Crystal record: AlIn3B2P2As4 (C2)

This crystal was modelled from In2GaPAs2 (I-4m2; itself made from InAs by substitution) by replacing Ga by B, then replacing 25% of the In by Al in an ordered pattern.

How was it computed?
The geometry is from PBE (GPAW, 550 eV cutoff) under symmetry constraints. Values from the machine-learned potential MACE-MPA-0+D3(BJ) follow a separate relaxation.

Computing times, on virtual CPUs of a shared server
Method | k-points | One run
PBE (GPAW) | 4×4×4 | 3.4 min on 2 CPUs
MACE-MPA-0+D3(BJ) | n/a | under 1 s on 1 CPU
One run is the wall time to compute the 12-atom cell from scratch, at fixed geometry with those k-points, plus any analysis of its bands, orbitals and charges, which differs between methods.

The formation energy's elemental references include orthorhombic P.

What does the calculation predict?
Property | PBE | MACE-MPA-0+D3(BJ)
Band gap (eV) | 0.10 | n/a
Formation energy (eV/atom) | 0.008 | 0.039
Volume per atom (Å³) | 21.74 | 21.49
Bulk modulus (GPa) | n/a | 73

The PBE gap is so narrow that the bands may be crossed or inverted.

What is known of its stability?
At 0 K, MACE-MPA-0+D3(BJ) finds no imaginary vibration in a supercell of 48 atoms. Its PBE energy of mixing from In2BPAs2 and Al2BPAs2 in the I-4m2 structure is +5 meV/atom.

Where are the atoms?
data_AlIn3B2P2As4
_symmetry_space_group_name_H-M 'C2'
_symmetry_Int_Tables_number 5
_cell_length_a 5.48
_cell_length_b 17.383
_cell_length_c 5.478
_cell_angle_alpha 90
_cell_angle_beta 90.16
_cell_angle_gamma 90
loop_
_atom_site_label
_atom_site_fract_x
_atom_site_fract_y
_atom_site_fract_z
P1 0.2367 0.2551 0.266
B1 0 0.9982 0.5
B2 0 0.4976 0
As1 0.2413 0.4335 0.7407
As2 0.2501 0.5618 0.2452
Al1 0 0.3407 0.5
In1 0 0.8386 0
In2 0 0.661 0.5
In3 0 0.1631 0